Relaxed structures: Ta

The crystal structure of Ta was changed from bcc to fcc or hcp. The composition was held, and the atoms and the lattice relaxed within each structure's symmetry.

Ta (Fm-3m), unstable to distortion according to a learned potential, relaxed in PBE (GPAW):
{"group": "Fm-3m", "cell": {"a": 4.223}, "sites": [["Ta", "4a", 0, 0, 0]]}
